Relaxed structures: SrCaCoMoO6

The Ca and Sr atoms of SrCaCoMoO6 were arranged in different patterns on the sites that they share. All patterns used one cell of 20 atoms with 4 of these sites, and the atoms and the lattice relaxed.

SrCaCoMoO6 (P42/m), spin-polarized, unstable to distortion according to a learned potential, relaxed in PBEsol (VASP):
{"group": "P4_2/m", "cell": {"a": 5.431, "c": 7.873}, "sites": [["Ca", "2f", 0.5, 0.5, 0.25], ["Co", "2c", 0, 0.5, 0], ["Mo", "2d", 0, 0.5, 0.5], ["O", "4i", 0, 0.5, 0.2559], ["O", "4j", 0.1972, 0.7919, 0.5], ["O", "4j", 0.2988, 0.3087, 0.5], ["Sr", "2e", 0, 0, 0.25]]}

SrCaCoMoO6 (P4/n), spin-polarized, unstable to distortion according to a learned potential, relaxed in PBEsol (VASP):
{"group": "P4/n", "origin": 2, "cell": {"a": 5.428, "c": 7.877}, "sites": [["Ca", "2b", 0.25, 0.75, 0.5], ["Co", "2c", 0.25, 0.25, 0.2515], ["Mo", "2c", 0.25, 0.25, 0.7432], ["O", "2c", 0.25, 0.25, 0.5025], ["O", "2c", 0.25, 0.25, 0.9904], ["O", "8g", 0.0466, 0.5571, 0.2577], ["Sr", "2a", 0.25, 0.75, 0]]}
